Computed properties of IrPt2TiSi4 (Pm)

IrPt2TiSi4 was built from IrPt2NiSi4 (Pm; itself made from PtSi by substitution) by replacing Ni by Ti.

PBE: plane-wave DFT (VASP), gave the structure
MACE-MPA-0: machine-learned potential, relaxed for itself

Computing times, on virtual CPUs of a shared server
Method | k-points | One run
PBE (VASP) | 7×11×6 | 4.5 min on 1 CPU
MACE-MPA-0 | n/a | under 1 s on 1 CPU
One run is the wall time to compute the 8-atom cell from scratch, at fixed geometry with those k-points, plus any analysis of its bands, orbitals and charges, which differs between methods.

The density of states is a broadened average over interpolated bands, and can be 20% or more from the value at the Fermi level itself.

The crystal is monoclinic (Pm). Its primitive cell in POSCAR format:
IrPt2TiSi4
1.0
-0.0287 5.5313 0
0 0 -3.5573
-6.2267 0.0229 0
Si Ti Ir Pt
4 1 1 2
Direct
0.6579 0 0.0661
0.3311 0.5 0.9077
0.1779 0 0.4411
0.8273 0.5 0.5788
0.9913 0.5 0.1963
0.5099 0 0.6948
0.4981 0.5 0.289
0.0064 0 0.826

Formation energy (eV/atom): PBE gives −0.627, MACE-MPA-0 gives −0.660
Volume per atom (Å³): PBE gives 15.31, MACE-MPA-0 gives 15.06
Bulk modulus (GPa): MACE-MPA-0 gives 162
Density of states at E_F (states/eV per atom): PBE gives 0.36

It has no band gap in PBE.

At 0 K, MACE-MPA-0 finds no imaginary vibration in a supercell of 16 atoms.